Relaxed structures: Rh7Co

In Rh7Co, one Rh atom in 28 (next to 12 Rh) was replaced by Ag or Ir. All runs used one cell of 32 atoms, in which the atoms and the lattice relaxed.

Rh7Co (Fm-3m), spin-polarized, not the ground state, relaxed in HSE12s:
{"group": "Fm-3m", "cell": {"a": 7.54}, "sites": [["Co", "4a", 0, 0, 0], ["Rh", "4b", 0, 0, 0.5], ["Rh", "24d", 0, 0.25, 0.25]]}

Ag substituting for Rh (next to 12 Rh) in Rh7Co (Fm-3m), 1 in 28, spin-polarized, not the ground state, relaxed in r2SCAN:
{"group": "Pm-3m", "cell": {"a": 7.582}, "sites": [["Ag", "1b", 0.5, 0.5, 0.5], ["Co", "1a", 0, 0, 0], ["Co", "3c", 0, 0.5, 0.5], ["Rh", "3d", 0, 0, 0.5], ["Rh", "12i", 0, 0.2491, 0.2491], ["Rh", "12j", 0.2457, 0.2457, 0.5]]}

Ag substituting for Rh (next to 12 Rh) in Rh7Co (Fm-3m), 1 in 28, spin-polarized, not the ground state, relaxed in PBEsol:
{"group": "Pm-3m", "cell": {"a": 7.527}, "sites": [["Ag", "1b", 0.5, 0.5, 0.5], ["Co", "1a", 0, 0, 0], ["Co", "3c", 0, 0.5, 0.5], ["Rh", "3d", 0, 0, 0.5], ["Rh", "12i", 0, 0.2497, 0.2497], ["Rh", "12j", 0.2465, 0.2465, 0.5]]}

Ag substituting for Rh (next to 12 Rh) in Rh7Co (Fm-3m), 1 in 28, spin-polarized, not the ground state, relaxed in HSE06:
{"group": "Pm-3m", "cell": {"a": 7.564}, "sites": [["Ag", "1b", 0.5, 0.5, 0.5], ["Co", "1a", 0, 0, 0], ["Co", "3c", 0, 0.5, 0.5], ["Rh", "3d", 0, 0, 0.5], ["Rh", "12i", 0, 0.2497, 0.2497], ["Rh", "12j", 0.2452, 0.2452, 0.5]]}

Ag substituting for Rh (next to 12 Rh) in Rh7Co (Fm-3m), 1 in 28, spin-polarized, not the ground state, relaxed in HSE12s (doubtful):
{"group": "Pm-3m", "cell": {"a": 7.703}, "sites": [["Ag", "1b", 0.5, 0.5, 0.5], ["Co", "1a", 0, 0, 0], ["Co", "3c", 0, 0.5, 0.5], ["Rh", "3d", 0, 0, 0.5], ["Rh", "12i", 0, 0.25, 0.25], ["Rh", "12j", 0.2466, 0.2466, 0.5]]}

Ir substituting for Rh (next to 12 Rh) in Rh7Co (Fm-3m), 1 in 28, spin-polarized, not the ground state, relaxed in r2SCAN:
{"group": "Pm-3m", "cell": {"a": 7.564}, "sites": [["Co", "1a", 0, 0, 0], ["Co", "3c", 0, 0.5, 0.5], ["Ir", "1b", 0.5, 0.5, 0.5], ["Rh", "3d", 0, 0, 0.5], ["Rh", "12i", 0, 0.2499, 0.2499], ["Rh", "12j", 0.2502, 0.2502, 0.5]]}

Ir substituting for Rh (next to 12 Rh) in Rh7Co (Fm-3m), 1 in 28, spin-polarized, not the ground state, relaxed in PBEsol:
{"group": "Pm-3m", "cell": {"a": 7.512}, "sites": [["Co", "1a", 0, 0, 0], ["Co", "3c", 0, 0.5, 0.5], ["Ir", "1b", 0.5, 0.5, 0.5], ["Rh", "3d", 0, 0, 0.5], ["Rh", "12i", 0, 0.2499, 0.2499], ["Rh", "12j", 0.2502, 0.2502, 0.5]]}

Ir substituting for Rh (next to 12 Rh) in Rh7Co (Fm-3m), 1 in 28, spin-polarized, not the ground state, relaxed in HSE06:
{"group": "Pm-3m", "cell": {"a": 7.554}, "sites": [["Co", "1a", 0, 0, 0], ["Co", "3c", 0, 0.5, 0.5], ["Ir", "1b", 0.5, 0.5, 0.5], ["Rh", "3d", 0, 0, 0.5], ["Rh", "12i", 0, 0.2499, 0.2499], ["Rh", "12j", 0.2503, 0.2503, 0.5]]}

Ir substituting for Rh (next to 12 Rh) in Rh7Co (Fm-3m), 1 in 28, spin-polarized, not the ground state, relaxed in HSE12s:
{"group": "Pm-3m", "cell": {"a": 7.542}, "sites": [["Co", "1a", 0, 0, 0], ["Co", "3c", 0, 0.5, 0.5], ["Ir", "1b", 0.5, 0.5, 0.5], ["Rh", "3d", 0, 0, 0.5], ["Rh", "12i", 0, 0.2499, 0.2499], ["Rh", "12j", 0.2504, 0.2504, 0.5]]}
